Tetragonal TiY2Ge2 from first principles

This crystal was built from MgY2Ge2 (P4/mbm) by replacing Mg by Ti.

How was it computed?
Structure relaxed by PBE in the program GPAW. Relaxed separately: the machine-learned potential PET-OMat-S.

Computing times, on virtual CPUs of a shared server
Method | k-points | One run
PBE (GPAW) | 4×4×7 | 1.8 min on 8 CPUs
PET-OMat-S | n/a | under 1 s on 1 CPU
One run is the wall time to compute the 10-atom cell from scratch, at fixed geometry with those k-points, plus any analysis of its bands, orbitals and charges, which differs between methods.

The density of states is a broadened average over interpolated bands, and can be 20% or more from the value at the Fermi level itself. Bulk TiY2Ge2 was computed with parallel spins. At its relaxed geometry under PBE, one antiparallel start ends about 90 meV per magnetic atom higher, and no other order was tried.

What does the calculation predict?
Property | Method and value
Formation energy (eV/atom) | PBE gives −0.733, PET-OMat-S gives −0.732
Spin moment per atom (μB) | PBE gives 0.34
Volume per atom (Å³) | PBE gives 21.87, PET-OMat-S gives 21.86
Bulk modulus (GPa) | PET-OMat-S gives 85
Density of states at E_F (states/eV per atom) | PBE gives 0.83

It has no band gap in PBE, and the states at the Fermi level are mainly Ti d and Y d.

What is known of its stability?
At 0 K, PET-OMat-S finds no imaginary vibration in a supercell of 20 atoms.

Where are the atoms?
data_TiY2Ge2
_symmetry_space_group_name_H-M 'P4/mbm'
_symmetry_Int_Tables_number 127
_cell_length_a 7.166
_cell_length_b 7.166
_cell_length_c 4.258
_cell_angle_alpha 90
_cell_angle_beta 90
_cell_angle_gamma 90
loop_
_atom_site_label
_atom_site_fract_x
_atom_site_fract_y
_atom_site_fract_z
Ti1 0 0 0
Ge1 0.1294 0.3706 0
Y1 0.3237 0.1763 0.5